Relaxed structures: AlP

In AlP, a fraction x of the P atoms was replaced by Sb. Every composition used one cell of 8 atoms with 4 of these sites, and the atoms and the lattice relaxed.

AlP (F-43m), relaxed in SOGGA11 (VASP):
{"group": "F-43m", "cell": {"a": 5.463}, "sites": [["Al", "4a", 0, 0, 0], ["P", "4d", 0.25, 0.25, 0.75]]}

AlP (F-43m), relaxed in PBEsol+D3(BJ) (our DFT code):
{"group": "F-43m", "cell": {"a": 5.427}, "sites": [["Al", "4a", 0, 0, 0], ["P", "4d", 0.25, 0.25, 0.75]]}

AlP (F-43m), relaxed in B3LYP+SOC (our DFT code):
{"group": "F-43m", "cell": {"a": 5.517}, "sites": [["Al", "4a", 0, 0, 0], ["P", "4d", 0.25, 0.25, 0.75]]}

AlP (F-43m), relaxed in optB88-vdW (SIESTA):
{"group": "F-43m", "cell": {"a": 5.538}, "sites": [["Al", "4a", 0, 0, 0], ["P", "4d", 0.25, 0.25, 0.75]]}

Al4SbP3 (P-43m), relaxed in r2SCAN (our DFT code):
{"group": "P-43m", "cell": {"a": 5.65}, "sites": [["Al", "4e", 0.237, 0.237, 0.763], ["P", "3d", 0, 0, 0.5], ["Sb", "1b", 0.5, 0.5, 0.5]]}

Al4SbP3 (P-43m), relaxed in SOGGA11 (VASP):
{"group": "P-43m", "cell": {"a": 5.638}, "sites": [["Al", "4e", 0.2357, 0.2357, 0.7643], ["P", "3d", 0, 0, 0.5], ["Sb", "1b", 0.5, 0.5, 0.5]]}

Al4SbP3 (P-43m), relaxed in HSE06 (VASP):
{"group": "P-43m", "cell": {"a": 5.642}, "sites": [["Al", "4e", 0.2368, 0.2368, 0.7632], ["P", "3d", 0, 0, 0.5], ["Sb", "1b", 0.5, 0.5, 0.5]]}

Al2SbP (P-4m2), relaxed in r2SCAN (our DFT code):
{"group": "P-4m2", "cell": {"a": 4.111, "c": 5.839}, "sites": [["Al", "2g", 0, 0.5, 0.2224], ["P", "1b", 0.5, 0.5, 0], ["Sb", "1d", 0, 0, 0.5]]}

Al2SbP (P-4m2), relaxed in SOGGA11 (VASP):
{"group": "P-4m2", "cell": {"a": 4.106, "c": 5.823}, "sites": [["Al", "2g", 0, 0.5, 0.2188], ["P", "1b", 0.5, 0.5, 0], ["Sb", "1d", 0, 0, 0.5]]}

Al2SbP (P-4m2), relaxed in HSE06 (VASP):
{"group": "P-4m2", "cell": {"a": 4.106, "c": 5.832}, "sites": [["Al", "2g", 0, 0.5, 0.2221], ["P", "1b", 0.5, 0.5, 0], ["Sb", "1d", 0, 0, 0.5]]}

Al2SbP (P-4m2), relaxed in B3LYP+SOC (our DFT code):
{"group": "P-4m2", "cell": {"a": 4.146, "c": 5.894}, "sites": [["Al", "2g", 0, 0.5, 0.2236], ["P", "1b", 0.5, 0.5, 0], ["Sb", "1d", 0, 0, 0.5]]}

Al2SbP (P-4m2), relaxed in optB88-vdW (SIESTA):
{"group": "P-4m2", "cell": {"a": 4.161, "c": 5.912}, "sites": [["Al", "2g", 0, 0.5, 0.2229], ["P", "1b", 0.5, 0.5, 0], ["Sb", "1d", 0, 0, 0.5]]}

Al4Sb3P (P-43m), relaxed in SOGGA11 (VASP):
{"group": "P-43m", "cell": {"a": 5.99}, "sites": [["Al", "4e", 0.2662, 0.2662, 0.7338], ["P", "1b", 0.5, 0.5, 0.5], ["Sb", "3d", 0, 0, 0.5]]}

Al4Sb3P (P-43m), relaxed in HSE06 (VASP):
{"group": "P-43m", "cell": {"a": 5.99}, "sites": [["Al", "4e", 0.2645, 0.2645, 0.7355], ["P", "1b", 0.5, 0.5, 0.5], ["Sb", "3d", 0, 0, 0.5]]}

AlSb (F-43m), relaxed in SOGGA11 (VASP):
{"group": "F-43m", "cell": {"a": 6.175}, "sites": [["Al", "4a", 0, 0, 0], ["Sb", "4d", 0.25, 0.25, 0.75]]}

AlSb (F-43m), relaxed in optB88-vdW (SIESTA):
{"group": "F-43m", "cell": {"a": 6.256}, "sites": [["Al", "4a", 0, 0, 0], ["Sb", "4d", 0.25, 0.25, 0.75]]}
